Relaxed structures: Mg4Zn3

Films of Mg4Zn3 with (0001) faces were cut to different thicknesses. Each has the bulk's composition, and bare surfaces. The in-plane lattice was held at the bulk's, and all atoms relaxed.

Mg4Zn3 (P63/m), relaxed in PBEsol:
{"group": "P6_3/m", "cell": {"a": 7.941, "c": 4.612}, "sites": [["Mg", "2c", "1/3", "2/3", 0.25], ["Mg", "6h", 0.0173, 0.2414, 0.25], ["Zn", "6h", 0.0884, 0.478, 0.75]]}

Mg4Zn3 (P63/m), relaxed in r2SCAN+D3(BJ)-ATM:
{"group": "P6_3/m", "cell": {"a": 7.898, "c": 4.599}, "sites": [["Mg", "2c", "1/3", "2/3", 0.25], ["Mg", "6h", 0.0186, 0.2413, 0.25], ["Zn", "6h", 0.0878, 0.4773, 0.75]]}

The (0001) surface of Mg4Zn3 (P63/m), 4.6 Å film, relaxed in r2SCAN:
14
Lattice="7.9613 0 0 -3.9807 6.8947 0 0 0 15.3061" pbc="T T F"
Mg -0.745 1.646 6.354
Mg 0 4.596 6.368
Mg 2.927 5.427 6.354
Mg -2.183 6.717 6.354
Zn 4.469 0.717 6.595
Zn 2.367 2.666 6.595
Zn 5.106 3.512 6.595
Zn -1.126 3.383 8.711
Zn 1.614 4.228 8.711
Zn -0.488 6.178 8.711
Mg 3.981 2.298 8.938
Mg 6.163 0.178 8.952
Mg 1.053 1.468 8.952
Mg 4.725 5.248 8.952

The (0001) surface of Mg4Zn3 (P63/m), 4.6 Å film, relaxed in PBEsol:
14
Lattice="7.9407 0 0 -3.9704 6.8769 0 0 0 15.3061" pbc="T T F"
Mg -0.747 1.638 6.346
Mg 0 4.585 6.33
Mg 2.925 5.411 6.346
Mg -2.178 6.705 6.346
Zn 4.455 0.728 6.617
Zn 2.373 2.655 6.617
Zn 5.083 3.494 6.617
Zn -1.112 3.383 8.689
Zn 1.597 4.222 8.689
Zn -0.484 6.149 8.689
Mg 6.149 0.172 8.96
Mg 1.045 1.466 8.96
Mg 3.97 2.292 8.976
Mg 4.717 5.239 8.96

The (0001) surface of Mg4Zn3 (P63/m), 4.6 Å film, relaxed in r2SCAN+D3(BJ)-ATM:
14
Lattice="7.898 0 0 -3.949 6.8398 0 0 0 15.3061" pbc="T T F"
Mg -0.726 1.638 6.353
Mg 0 4.56 6.364
Mg 2.894 5.392 6.353
Mg -2.168 6.65 6.353
Zn 4.434 0.713 6.589
Zn 2.35 2.643 6.589
Zn 5.063 3.484 6.589
Zn -1.114 3.356 8.717
Zn 1.599 4.197 8.717
Zn -0.485 6.126 8.717
Mg 3.949 2.28 8.942
Mg 6.117 0.19 8.953
Mg 1.055 1.448 8.953
Mg 4.675 5.202 8.953

The (0001) surface of Mg4Zn3 (P63/m), 6.9 Å film, relaxed in r2SCAN:
21
Lattice="7.9613 0 0 -3.9807 6.8947 0 0 0 17.6122" pbc="T T F"
Mg -0.768 1.649 6.255
Mg 2.937 5.405 6.255
Mg -2.169 6.735 6.255
Zn 4.469 0.739 6.483
Zn 2.386 2.655 6.483
Zn 5.087 3.5 6.483
Mg 0 4.596 6.983
Mg 6.086 0.071 8.806
Mg 0.999 1.589 8.806
Mg 3.981 2.298 8.806
Zn -1.398 2.949 8.806
Zn 2.126 4.21 8.806
Mg 4.857 5.235 8.806
Zn -0.728 6.631 8.806
Mg 0 4.596 10.629
Zn 4.469 0.739 11.13
Zn 2.386 2.655 11.13
Zn 5.087 3.5 11.13
Mg -0.768 1.649 11.357
Mg 2.937 5.405 11.357
Mg -2.169 6.735 11.357

The (0001) surface of Mg4Zn3 (P63/m), 6.9 Å film, relaxed in PBEsol:
21
Lattice="7.9407 0 0 -3.9704 6.8769 0 0 0 17.6122" pbc="T T F"
Mg -0.767 1.642 6.242
Mg 2.932 5.392 6.242
Mg -2.165 6.72 6.242
Zn 4.452 0.733 6.487
Zn 2.379 2.654 6.487
Zn 5.08 3.489 6.487
Mg 0 4.585 6.946
Mg 6.079 0.081 8.806
Mg 1.001 1.572 8.806
Mg 3.97 2.292 8.806
Zn -1.377 2.964 8.806
Zn 2.092 4.202 8.806
Mg 4.831 5.224 8.806
Zn -0.715 6.587 8.806
Mg 0 4.585 10.666
Zn 4.452 0.733 11.125
Zn 2.379 2.654 11.125
Zn 5.08 3.489 11.125
Mg -0.767 1.642 11.371
Mg 2.932 5.392 11.371
Mg -2.165 6.72 11.371

The (0001) surface of Mg4Zn3 (P63/m), 6.9 Å film, relaxed in r2SCAN+D3(BJ)-ATM:
21
Lattice="7.898 0 0 -3.949 6.8398 0 0 0 17.6122" pbc="T T F"
Mg -0.746 1.642 6.251
Mg 2.9 5.373 6.251
Mg -2.154 6.665 6.251
Zn 4.441 0.726 6.485
Zn 2.357 2.631 6.485
Zn 5.049 3.483 6.485
Mg 0 4.56 6.954
Mg 6.052 0.082 8.806
Mg 0.994 1.557 8.806
Mg 3.949 2.28 8.806
Zn -1.372 2.945 8.806
Zn 2.085 4.179 8.806
Mg 4.801 5.201 8.806
Zn -0.713 6.556 8.806
Mg 0 4.56 10.658
Zn 4.441 0.726 11.127
Zn 2.357 2.631 11.127
Zn 5.049 3.483 11.127
Mg -0.746 1.642 11.362
Mg 2.9 5.373 11.362
Mg -2.154 6.665 11.362

The (0001) surface of Mg4Zn3 (P63/m), 9.2 Å film, relaxed in r2SCAN:
28
Lattice="7.9613 0 0 -3.9807 6.8947 0 0 0 19.9183" pbc="T T F"
Mg -0.765 1.638 6.158
Mg 2.945 5.413 6.158
Mg -2.179 6.738 6.158
Zn 4.466 0.842 6.542
Zn 2.477 2.606 6.542
Zn 4.999 3.446 6.542
Mg 0 4.596 6.994
Zn -1.501 2.838 8.637
Zn 2.274 4.176 8.637
Zn -0.772 6.776 8.637
Mg 6.037 0.019 8.733
Mg 0.979 1.657 8.733
Mg 4.926 5.219 8.733
Mg 3.981 2.298 9.637
Mg 0 4.596 10.281
Mg -0.945 1.676 11.185
Mg 3.002 5.238 11.185
Mg -2.057 6.875 11.185
Zn 4.753 0.119 11.282
Zn 1.707 2.719 11.282
Zn 5.482 4.057 11.282
Mg 3.981 2.298 12.925
Zn -1.019 3.448 13.376
Zn 1.504 4.289 13.376
Zn -0.485 6.053 13.376
Mg 6.16 0.156 13.761
Mg 1.036 1.482 13.761
Mg 4.746 5.256 13.761

The (0001) surface of Mg4Zn3 (P63/m), 9.2 Å film, relaxed in PBEsol:
28
Lattice="7.9407 0 0 -3.9704 6.8769 0 0 0 19.9183" pbc="T T F"
Mg -0.764 1.639 6.157
Mg 2.933 5.396 6.157
Mg -2.169 6.719 6.157
Zn 4.448 0.842 6.57
Zn 2.475 2.603 6.57
Zn 4.987 3.432 6.57
Mg 0 4.585 6.988
Mg 6.029 0.027 8.734
Mg 0.98 1.642 8.734
Zn -1.483 2.845 8.652
Zn 2.248 4.17 8.652
Mg 4.902 5.208 8.734
Zn -0.765 6.739 8.652
Mg 3.97 2.292 9.603
Mg 0 4.585 10.315
Mg -0.932 1.669 11.185
Mg 2.991 5.235 11.185
Mg -2.059 6.849 11.185
Zn 4.736 0.138 11.266
Zn 1.722 2.707 11.266
Zn 5.454 4.032 11.266
Mg 3.97 2.292 12.93
Zn -1.017 3.445 13.348
Zn 1.495 4.273 13.348
Zn -0.478 6.035 13.348
Mg 6.139 0.158 13.761
Mg 1.038 1.481 13.761
Mg 4.734 5.238 13.761

The (0001) surface of Mg4Zn3 (P63/m), 9.2 Å film, relaxed in r2SCAN+D3(BJ)-ATM:
28
Lattice="7.898 0 0 -3.949 6.8398 0 0 0 19.9183" pbc="T T F"
Mg -0.742 1.636 6.158
Mg 2.903 5.38 6.158
Mg -2.161 6.664 6.158
Zn 4.443 0.829 6.544
Zn 2.445 2.578 6.544
Zn 4.959 3.433 6.544
Mg 0 4.56 6.996
Zn -1.492 2.816 8.639
Zn 2.257 4.14 8.639
Zn -0.765 6.724 8.639
Mg 5.996 0.022 8.738
Mg 0.97 1.636 8.738
Mg 4.881 5.182 8.738
Mg 3.949 2.28 9.647
Mg 0 4.56 10.272
Mg -0.932 1.658 11.181
Mg 2.979 5.204 11.181
Mg -2.047 6.818 11.181
Zn 4.714 0.116 11.279
Zn 1.692 2.7 11.279
Zn 5.441 4.024 11.279
Mg 3.949 2.28 12.922
Zn -1.01 3.407 13.375
Zn 1.504 4.262 13.375
Zn -0.494 6.011 13.375
Mg 6.11 0.176 13.76
Mg 1.046 1.46 13.76
Mg 4.691 5.204 13.76

The (0001) surface of Mg4Zn3 (P63/m), 11.5 Å film, relaxed in r2SCAN:
35
Lattice="7.9613 0 0 -3.9807 6.8947 0 0 0 22.2244" pbc="T T F"
Mg -0.793 1.635 6.159
Mg 2.962 5.391 6.159
Mg -2.169 6.764 6.159
Zn 4.394 0.794 6.578
Zn 2.471 2.693 6.578
Zn 5.077 3.408 6.578
Mg 0 4.596 6.626
Mg 6.139 0.123 8.671
Mg 1.017 1.517 8.671
Mg 4.785 5.255 8.671
Zn -1.24 3.233 8.793
Zn 1.801 4.204 8.793
Zn -0.561 6.352 8.793
Mg 3.981 2.298 9.191
Zn 4.674 0.309 11.112
Mg -0.87 1.669 11.112
Zn 1.912 2.692 11.112
Zn 5.356 3.893 11.112
Mg 0 4.596 11.112
Mg 2.97 5.307 11.112
Mg -2.1 6.814 11.112
Mg 3.981 2.298 13.033
Zn -1.24 3.233 13.431
Zn 1.801 4.204 13.431
Zn -0.561 6.352 13.431
Mg 6.139 0.123 13.553
Mg 1.017 1.517 13.553
Mg 4.785 5.255 13.553
Zn 4.394 0.794 15.646
Zn 2.471 2.693 15.646
Zn 5.077 3.408 15.646
Mg 0 4.596 15.598
Mg -0.793 1.635 16.065
Mg 2.962 5.391 16.065
Mg -2.169 6.764 16.065

The (0001) surface of Mg4Zn3 (P63/m), 11.5 Å film, relaxed in PBEsol:
35
Lattice="7.9407 0 0 -3.9704 6.8769 0 0 0 22.2244" pbc="T T F"
Mg -0.799 1.625 6.147
Mg 2.962 5.372 6.147
Mg -2.163 6.756 6.147
Zn 4.375 0.794 6.609
Zn 2.471 2.691 6.609
Zn 5.065 3.392 6.609
Mg 0 4.585 6.599
Mg 6.132 0.126 8.67
Mg 1.014 1.504 8.67
Mg 4.766 5.247 8.67
Zn -1.22 3.252 8.797
Zn 1.764 4.194 8.797
Zn -0.544 6.307 8.797
Mg 3.97 2.292 9.208
Zn 4.67 0.303 11.112
Mg -0.87 1.67 11.112
Zn 1.897 2.681 11.112
Zn 5.343 3.893 11.112
Mg 0 4.585 11.112
Mg 2.959 5.289 11.112
Mg -2.089 6.795 11.112
Mg 3.97 2.292 13.016
Zn -1.22 3.252 13.428
Zn 1.764 4.194 13.428
Zn -0.544 6.307 13.428
Mg 6.132 0.126 13.555
Mg 1.014 1.504 13.555
Mg 4.766 5.247 13.555
Zn 4.375 0.794 15.615
Zn 2.471 2.691 15.615
Zn 5.065 3.392 15.615
Mg 0 4.585 15.625
Mg -0.799 1.625 16.078
Mg 2.962 5.372 16.078
Mg -2.163 6.756 16.078

The (0001) surface of Mg4Zn3 (P63/m), 11.5 Å film, relaxed in r2SCAN+D3(BJ)-ATM:
35
Lattice="7.898 0 0 -3.949 6.8398 0 0 0 22.2244" pbc="T T F"
Mg -0.772 1.629 6.174
Mg 2.924 5.357 6.174
Mg -2.153 6.694 6.174
Zn 4.368 0.776 6.585
Zn 2.437 2.669 6.585
Zn 5.042 3.394 6.585
Mg 0 4.56 6.625
Mg 6.097 0.134 8.684
Mg 1.017 1.493 8.684
Mg 4.733 5.213 8.684
Zn -1.217 3.221 8.807
Zn 1.768 4.175 8.807
Zn -0.551 6.283 8.807
Mg 3.949 2.28 9.164
Zn 4.623 0.334 11.112
Mg -0.847 1.653 11.112
Zn 1.927 2.669 11.112
Zn 5.297 3.837 11.112
Mg 0 4.56 11.112
Mg 2.941 5.28 11.112
Mg -2.094 6.747 11.112
Mg 3.949 2.28 13.06
Zn -1.217 3.221 13.417
Zn 1.768 4.175 13.417
Zn -0.551 6.283 13.417
Mg 6.097 0.134 13.54
Mg 1.017 1.493 13.54
Mg 4.733 5.213 13.54
Zn 4.368 0.776 15.639
Zn 2.437 2.669 15.639
Zn 5.042 3.394 15.639
Mg 0 4.56 15.599
Mg -0.772 1.629 16.05
Mg 2.924 5.357 16.05
Mg -2.153 6.694 16.05
